Sr8Ca (I4/mmm)

The starting structure is a calculated one from the Alexandria database (agm003300314).

We optimised the atoms and lattice with plane-wave r2SCAN in our DFT code, keeping the symmetry. We then ran the hybrid HSE06 (our DFT code) on the result. For comparison we relaxed it with PBEsol (our DFT code) and the machine-learned potential PET-OMat-S.

Computing times, on virtual CPUs of a shared AMD EPYC server
Method | k-points | One run
r2SCAN (our DFT code) | 6×6×6 | 1.7 min on 1 CPU
r2SCAN (VASP) | 6×6×6 | not given
PBEsol (our DFT code) | 6×6×6 | 57 s on 1 CPU
r2SCAN (our DFT code, second run) | 6×6×6 | 60 s on 1 CPU
HSE06 (our DFT code) | 6×6×6 | 62 s on 16 CPUs
HISS (our DFT code) | 6×6×6 | 50 s on 16 CPUs
PET-OMat-S | n/a | under 1 s on 1 CPU
One run is the wall time to compute the 9-atom cell from scratch, at fixed geometry with those k-points, plus any analysis of its bands, orbitals and charges, which differs between methods.

HSE06 tends to make a metal's bands too wide and its moments too large, so a GGA is often nearer to measurement. The density of states is a broadened average over interpolated bands, and can be 20% or more from the value at the Fermi level itself. The k-mesh alone can make changes of about 3% in the density of states, so its trend here is hardly resolved.

Property | r2SCAN | HSE06 | PBEsol | PET-OMat-S
Formation energy (eV/atom) | 0.006 | n/a | 0.005 | 0.006
Volume per atom (Å³) | 55.08 | n/a | 50.53 | 53.34
Bulk modulus (GPa) | n/a | n/a | 13 | 12
Density of states at E_F (states/eV per atom) | 1.24 | 1.09 | 1.23 | n/a
Shear modulus (GPa) | n/a | n/a | 6 | 6
Debye temperature from elasticity (K) | n/a | n/a | 139 | 131
Highest phonon at Γ (cm⁻¹) | n/a | n/a | 115 | 109

It has no band gap in r2SCAN, and the states at the Fermi level are mainly Sr d and Sr p. It has none in HSE06 or HISS either.

At 0 K, PBEsol finds no imaginary vibration at the zone centre.

The crystal is tetragonal (I4/mmm). Its primitive cell in extended XYZ format, in Å:
9
Lattice="-6.3926 6.3926 3.0324 6.3926 -6.3926 3.0324 6.3926 6.3926 -3.0324" pbc="T T T"
Ca 0 0 0
Sr 4.298 4.298 0
Sr 2.095 2.095 3.032
Sr 2.095 -2.095 3.032
Sr -2.095 2.095 3.032
Sr 4.23 0 0
Sr 8.555 0 0
Sr 0 4.23 0
Sr 0 8.555 0